Monoclinic YSiGe from first principles

This crystal was modelled from YSi2 (I41/amd) by making a 2 + 2 superlattice of Si and Ge (110) planes.

Method
Structure relaxed by r2SCAN in our DFT code. Relaxed separately: the hybrid HSE06 (our DFT code), PBEsol (our DFT code) and the machine-learned potential PET-OMat-S.

Computing times, on virtual CPUs of a shared AMD EPYC server
Method | k-points | One run
r2SCAN (our DFT code) | 6×6×6 | 2.1 min on 1 CPU
PBEsol (our DFT code) | 6×6×6 | 75 s on 1 CPU
mBEEF (VASP) | 6×6×6 | not given
HSE06 (our DFT code) | 6×6×6 | 76 s on 8 CPUs
HSE12s (our DFT code) | 6×6×6 | 71 s on 8 CPUs
PET-OMat-S | n/a | under 1 s on 1 CPU
One run is the wall time to compute the 12-atom cell from scratch, at fixed geometry with those k-points, plus any analysis of its bands, orbitals and charges, which differs between methods.

HSE06 tends to make a metal's bands too wide and its moments too large, so a GGA is often nearer to measurement. The density of states is a broadened average over interpolated bands, and can be 20% or more from the value at the Fermi level itself.

Structure
The crystal is monoclinic (P2/c). Its primitive cell in fractional coordinates:
a, b, c = 5.594, 5.591, 8.302 Å; α, β, γ = 90°, 109.33°, 90°
Ge 0.907 0.9932 0.8334
Ge 0.093 0.2568 0.6666
Ge 0.907 0.2568 0.3334
Ge 0.093 0.9932 0.1666
Si 0.4297 0.5086 0.8463
Si 0.5703 0.7414 0.6537
Si 0.4297 0.7414 0.3463
Si 0.5703 0.5086 0.1537
Y 0.5 0.2458 0.5
Y 0 0.7513 0.5
Y 0.5 0.0042 0
Y 0 0.4987 0

Properties
Formation energy (eV/atom): r2SCAN gives −0.562, HSE06 gives −0.552, PBEsol gives −0.601, PET-OMat-S gives −0.520
Volume per atom (Å³): r2SCAN gives 20.42, HSE06 gives 20.37, PBEsol gives 19.92, PET-OMat-S gives 20.65
Bulk modulus (GPa): PET-OMat-S gives 75
Density of states within 0.4 eV of E_F (states/eV per atom): r2SCAN gives 0.34, HSE06 gives 0.30, PBEsol gives 0.37

It has no band gap in r2SCAN, and the states at the Fermi level are mainly Y d and Ge p. It has none in HSE06 or HSE12s either.

Stability
At 0 K, PET-OMat-S finds no imaginary vibration in a supercell of 48 atoms.